Computed properties of Ag2CdSnSe2Te2 (Fmm2)

This crystal was built from Ag2CdSiSe2Te2 (Fmm2) by replacing Si by Sn.

We optimised the atoms and lattice with plane-wave PBEsol in our DFT code, keeping the symmetry. We then ran the hybrid HSE06 (VASP) on the result.

Computing times, on virtual CPUs of a shared AMD EPYC server
Method | k-points | One run
PBEsol (our DFT code) | 7×7×7 | 2.7 min on 1 CPU
r2SCAN (our DFT code) | 7×7×7 | 3.9 min on 1 CPU
OFR2 (VASP) | 7×7×7 | not given
HISS (our DFT code) | 4×4×4 | 1.9 min on 2 CPUs
HSE06 (VASP) | 4×4×4 | not given
One run is the wall time to compute the 8-atom cell from scratch, at fixed geometry with those k-points, plus any analysis of its bands, orbitals and charges, which differs between methods.

Spin-orbit coupling is left out of the properties listed below, though the crystal holds Te. For the thermal conductivity, force constants were fitted to randomly displaced supercells, with k-meshes of their own, for the phonons' Boltzmann equation with three-phonon, four-phonon and isotope scattering. The crystal is perfect, ordered and at its 0 K volume, and conduction and scattering by electrons are left out. With r2SCAN or PBEsol, half of about 90 measured crystals came within a fifth and nine in ten within a factor of 2, not counting the softest and most anharmonic, for which no value is given. Heat that tunnels between modes is added, by Wigner's formula. Where a gap was too narrow for Born charges, long-range dipole forces are left out, which in tests changed a value by up to about 10%. A random alloy can conduct several times less than an ordered one, and tens of times less if its masses differ widely. A learned potential lacks long-range dipole forces, and is typically 10 to 25% from DFT.

Method | Band gap (eV) | Formation energy (eV/atom) | Volume per atom (Å³) | Mean lattice thermal conductivity at 300 K (W/(m K))
PBEsol | 0.00 | −0.211 | 29.91 | 1.134
HSE06 | 0.38 | n/a | n/a | n/a

It has no band gap in PBEsol. The hybrid HISS in our DFT code disagrees on the band gap, giving 0.66 eV. The machine-learned potential PET-MAD-S 1.6 disagrees on the formation energy, giving −0.336 eV/atom.

At 0 K, PBEsol finds no imaginary vibration at the zone centre.

data_Ag2CdSnSe2Te2
_symmetry_space_group_name_H-M 'Fmm2'
_symmetry_Int_Tables_number 42
_cell_length_a 8.666
_cell_length_b 8.878
_cell_length_c 12.44
_cell_angle_alpha 90
_cell_angle_beta 90
_cell_angle_gamma 90
loop_
_atom_site_label
_atom_site_fract_x
_atom_site_fract_y
_atom_site_fract_z
Sn1 0 0 0.7336
Se1 0.2583 0 0.1092
Ag1 0.25 0.25 0.0004
Cd1 0 0 0.2286
Te1 0 0.2505 0.367